CaCo2O4 (Pnma)

The starting structure is Materials Project mp-17544.

VASP relaxed the atoms and the lattice in PBE+U, with PBE PAW potentials (O, Ca_pv, Co), a 520 eV cutoff, Gaussian smearing of 0.05 eV, U = 3.32 eV on Co d and 3×8×2 k-points along the computed cell's own vectors. r2SCAN was run once at that geometry, with no U, from the same starting spins. The spins are collinear and spin–orbit coupling is left out, so no moment has an orbital part. An atom's moment is the part within a sphere round it, so the atoms' moments needn't add up to the cell's.

Computing times, on virtual CPUs of a shared server
Method | k-points | Work | Runs | Total CPU time
PBE+U (VASP) | 3×8×2 | 1 cell of 28 atoms, relaxed | 16 | 20 h
r2SCAN (VASP) | 3×8×2 | 1 cell of 28 atoms, fixed geometry | 1 | 55 min
A total includes any relaxation, mostly from another method's geometry, and further runs for band edges, spin states, other properties or references, whose cells and meshes can differ.

The PBE+U formation energy is against the pure elements, each relaxed by the same method but with no U on Co. It includes the fitted corrections of Wang et al. (2021) that the Materials Project uses: −0.687 eV for each O and −1.638 eV for each Co. In a test on known compounds, such values lay typically 0.05 eV per atom from measured enthalpies, and over 0.18 in one case of ten. It doesn't show whether the crystal is stable against other compounds.

The crystal is orthorhombic (Pnma). Its 28-atom cell in extended XYZ format, in Å:
28
Lattice="8.851 0 0 0 2.9271 0 0 0 10.3408" pbc="T T T"
O 1.743 2.195 8.733
O 7.108 0.732 1.608
O 6.168 2.195 6.778
O 2.683 0.732 3.562
O 1.006 2.195 5.419
O 7.845 0.732 4.922
O 5.432 2.195 10.092
O 3.419 0.732 0.249
O 0.289 2.195 2.977
O 8.562 0.732 7.364
O 4.715 2.195 2.193
O 4.136 0.732 8.148
O 3.709 2.195 5.913
O 5.142 0.732 4.428
O 8.135 2.195 9.599
O 0.716 0.732 0.742
Ca 2.318 2.195 1.697
Ca 6.533 0.732 8.644
Ca 6.744 2.195 3.474
Ca 2.107 0.732 6.867
Co 3.932 2.195 4.017
Co 4.919 0.732 6.323
Co 8.358 2.195 1.153
Co 0.493 0.732 9.188
Co 3.68 2.195 9.333
Co 5.171 0.732 1.008
Co 8.106 2.195 6.179
Co 0.745 0.732 4.162

Spin moments in μB, in the same order of atoms:
PBE+U: 0.00 0.00 0.00 0.00 0.00 0.00 0.00 0.00 0.00 0.00 0.00 0.00 0.00 0.00 0.00 0.00 0.00 0.00 0.00 0.00 0.00 0.00 0.00 0.00 0.00 0.00 0.00 0.00
r2SCAN: 0.00 0.00 0.00 0.00 0.00 0.00 0.00 0.00 0.00 0.00 0.00 0.00 0.00 0.00 0.00 0.00 0.00 0.00 0.00 0.00 0.00 0.00 0.00 0.00 0.00 0.00 0.00 0.00

Property | Method and value
Net spin moment of the 28-atom cell | PBE+U gives 0.00 μB, r2SCAN gives 0.00 μB
Formation energy | PBE+U gives −1.913 eV/atom
Volume | PBE+U gives 9.57 Å³ per atom

In PBE+U the state given has no atom with a moment of 0.1 μB or more, and a gap at the computed k-points. Its spins started with sizes of 0.6 μB on Co. The crystal was first relaxed from a start with parallel spins, and two other patterns of signs were then tried at that geometry. Both ended with much the same moments as the first. An order that wasn't tried may lie lower. The same was done from high starting moments on Co, which ended 43 meV per atom higher, with up to 3.0 μB on Co. The relaxation kept the symmetry of the atoms and their starting spins. Any distortions of under 0.02 Å were then averaged out.

The measured lattice constant b is 2.9006 Å (Shizuya et al., 2007), while PBE+U gives 2.927 Å. The measured lattice constant a is 8.789 Å (Shizuya et al., 2007), while PBE+U gives 8.851 Å. The measured lattice constant c is 10.282 Å (Shizuya et al., 2007), while PBE+U gives 10.341 Å.